Relaxed structures: NiCoO2

Biaxial strain was applied to NiCoO2 in the (0001) plane. Positive strain is tensile. The atoms and the rest of the lattice relaxed, so that the only stress is the imposed one.

NiCoO2 (R-3m), relaxed in optB88-vdW (VASP):
{"group": "R-3m", "cell": {"a": 2.817, "c": 16.882}, "sites": [["Co", "3a", 0, 0, 0], ["Ni", "3b", 0, 0, 0.5], ["O", "6c", 0, 0, 0.392]]}

NiCoO2 (R-3m), relaxed in r2SCAN-L (VASP):
{"group": "R-3m", "cell": {"a": 2.805, "c": 16.832}, "sites": [["Co", "3a", 0, 0, 0], ["Ni", "3b", 0, 0, 0.5], ["O", "6c", 0, 0, 0.392]]}

NiCoO2 (R-3m), relaxed in HISS (our DFT code):
{"group": "R-3m", "cell": {"a": 2.789, "c": 16.672}, "sites": [["Co", "3a", 0, 0, 0], ["Ni", "3b", 0, 0, 0.5], ["O", "6c", 0, 0, 0.3911]]}

NiCoO2 (R-3m), relaxed in LDA (SIESTA):
{"group": "R-3m", "cell": {"a": 2.746, "c": 16.654}, "sites": [["Co", "3a", 0, 0, 0], ["Ni", "3b", 0, 0, 0.5], ["O", "6c", 0, 0, 0.3926]]}

NiCoO2 (R-3m), +1.2% biaxial strain in the (0001) plane, relaxed in r2SCAN (our DFT code):
{"group": "R-3m", "cell": {"a": 2.824, "c": 16.658}, "sites": [["Co", "3a", 0, 0, 0], ["Ni", "3b", 0, 0, 0.5], ["O", "6c", 0, 0, 0.3915]]}

NiCoO2 (R-3m), +1.2% biaxial strain in the (0001) plane, relaxed in PBEsol (our DFT code):
{"group": "R-3m", "cell": {"a": 2.814, "c": 16.557}, "sites": [["Co", "3a", 0, 0, 0], ["Ni", "3b", 0, 0, 0.5], ["O", "6c", 0, 0, 0.3916]]}

NiCoO2 (R-3m), +1.2% biaxial strain in the (0001) plane, relaxed in optB88-vdW (VASP):
{"group": "R-3m", "cell": {"a": 2.851, "c": 16.777}, "sites": [["Co", "3a", 0, 0, 0], ["Ni", "3b", 0, 0, 0.5], ["O", "6c", 0, 0, 0.3915]]}

NiCoO2 (R-3m), +1.2% biaxial strain in the (0001) plane, relaxed in r2SCAN-L (VASP):
{"group": "R-3m", "cell": {"a": 2.839, "c": 16.729}, "sites": [["Co", "3a", 0, 0, 0], ["Ni", "3b", 0, 0, 0.5], ["O", "6c", 0, 0, 0.3914]]}

NiCoO2 (R-3m), +1.2% biaxial strain in the (0001) plane, relaxed in HSE06 (our DFT code):
{"group": "R-3m", "cell": {"a": 2.831, "c": 16.616}, "sites": [["Co", "3a", 0, 0, 0], ["Ni", "3b", 0, 0, 0.5], ["O", "6c", 0, 0, 0.3908]]}

NiCoO2 (R-3m), +2.4% biaxial strain in the (0001) plane, relaxed in r2SCAN (our DFT code):
{"group": "R-3m", "cell": {"a": 2.857, "c": 16.563}, "sites": [["Co", "3a", 0, 0, 0], ["Ni", "3b", 0, 0, 0.5], ["O", "6c", 0, 0, 0.391]]}

NiCoO2 (R-3m), +2.4% biaxial strain in the (0001) plane, relaxed in PBEsol (our DFT code):
{"group": "R-3m", "cell": {"a": 2.847, "c": 16.446}, "sites": [["Co", "3a", 0, 0, 0], ["Ni", "3b", 0, 0, 0.5], ["O", "6c", 0, 0, 0.391]]}

NiCoO2 (R-3m), +2.4% biaxial strain in the (0001) plane, relaxed in optB88-vdW (VASP):
{"group": "R-3m", "cell": {"a": 2.885, "c": 16.675}, "sites": [["Co", "3a", 0, 0, 0], ["Ni", "3b", 0, 0, 0.5], ["O", "6c", 0, 0, 0.391]]}

NiCoO2 (R-3m), +2.4% biaxial strain in the (0001) plane, relaxed in r2SCAN-L (VASP):
{"group": "R-3m", "cell": {"a": 2.873, "c": 16.629}, "sites": [["Co", "3a", 0, 0, 0], ["Ni", "3b", 0, 0, 0.5], ["O", "6c", 0, 0, 0.3909]]}

NiCoO2 (R-3m), +2.4% biaxial strain in the (0001) plane, relaxed in HSE06 (our DFT code):
{"group": "R-3m", "cell": {"a": 2.865, "c": 16.531}, "sites": [["Co", "3a", 0, 0, 0], ["Ni", "3b", 0, 0, 0.5], ["O", "6c", 0, 0, 0.3903]]}

NiCoO2 (R-3m), +3.6% biaxial strain in the (0001) plane, relaxed in r2SCAN (our DFT code):
{"group": "R-3m", "cell": {"a": 2.891, "c": 16.469}, "sites": [["Co", "3a", 0, 0, 0], ["Ni", "3b", 0, 0, 0.5], ["O", "6c", 0, 0, 0.3905]]}

NiCoO2 (R-3m), +3.6% biaxial strain in the (0001) plane, relaxed in PBEsol (our DFT code):
{"group": "R-3m", "cell": {"a": 2.881, "c": 16.336}, "sites": [["Co", "3a", 0, 0, 0], ["Ni", "3b", 0, 0, 0.5], ["O", "6c", 0, 0, 0.3905]]}

NiCoO2 (R-3m), +3.6% biaxial strain in the (0001) plane, relaxed in optB88-vdW (VASP):
{"group": "R-3m", "cell": {"a": 2.919, "c": 16.574}, "sites": [["Co", "3a", 0, 0, 0], ["Ni", "3b", 0, 0, 0.5], ["O", "6c", 0, 0, 0.3905]]}

NiCoO2 (R-3m), +3.6% biaxial strain in the (0001) plane, relaxed in r2SCAN-L (VASP):
{"group": "R-3m", "cell": {"a": 2.906, "c": 16.531}, "sites": [["Co", "3a", 0, 0, 0], ["Ni", "3b", 0, 0, 0.5], ["O", "6c", 0, 0, 0.3905]]}

NiCoO2 (R-3m), +3.6% biaxial strain in the (0001) plane, relaxed in HSE06 (our DFT code):
{"group": "R-3m", "cell": {"a": 2.898, "c": 16.449}, "sites": [["Co", "3a", 0, 0, 0], ["Ni", "3b", 0, 0, 0.5], ["O", "6c", 0, 0, 0.3898]]}

NiCoO2 (R-3m), +3.6% biaxial strain in the (0001) plane, relaxed in HISS (our DFT code):
{"group": "R-3m", "cell": {"a": 2.889, "c": 16.431}, "sites": [["Co", "3a", 0, 0, 0], ["Ni", "3b", 0, 0, 0.5], ["O", "6c", 0, 0, 0.3897]]}

NiCoO2 (R-3m), +3.6% biaxial strain in the (0001) plane, relaxed in LDA (SIESTA):
{"group": "R-3m", "cell": {"a": 2.844, "c": 16.311}, "sites": [["Co", "3a", 0, 0, 0], ["Ni", "3b", 0, 0, 0.5], ["O", "6c", 0, 0, 0.3908]]}

NiCoO2 (R-3m), +3.6% biaxial strain in the (0001) plane, other dimensions held, relaxed in r2SCAN (our DFT code):
{"group": "R-3m", "cell": {"a": 2.891, "c": 16.754}, "sites": [["Co", "3a", 0, 0, 0], ["Ni", "3b", 0, 0, 0.5], ["O", "6c", 0, 0, 0.3909]]}

NiCoO2 (R-3m), +3.6% biaxial strain in the (0001) plane, other dimensions held, relaxed in PBEsol (our DFT code):
{"group": "R-3m", "cell": {"a": 2.881, "c": 16.67}, "sites": [["Co", "3a", 0, 0, 0], ["Ni", "3b", 0, 0, 0.5], ["O", "6c", 0, 0, 0.391]]}

NiCoO2 (R-3m), +3.6% biaxial strain in the (0001) plane, other dimensions held, relaxed in optB88-vdW (VASP):
{"group": "R-3m", "cell": {"a": 2.919, "c": 16.88}, "sites": [["Co", "3a", 0, 0, 0], ["Ni", "3b", 0, 0, 0.5], ["O", "6c", 0, 0, 0.3909]]}

NiCoO2 (R-3m), +3.6% biaxial strain in the (0001) plane, other dimensions held, relaxed in r2SCAN-L (VASP):
{"group": "R-3m", "cell": {"a": 2.906, "c": 16.83}, "sites": [["Co", "3a", 0, 0, 0], ["Ni", "3b", 0, 0, 0.5], ["O", "6c", 0, 0, 0.3908]]}

NiCoO2 (R-3m), +3.6% biaxial strain in the (0001) plane, other dimensions held, relaxed in HSE06 (our DFT code):
{"group": "R-3m", "cell": {"a": 2.898, "c": 16.703}, "sites": [["Co", "3a", 0, 0, 0], ["Ni", "3b", 0, 0, 0.5], ["O", "6c", 0, 0, 0.3901]]}
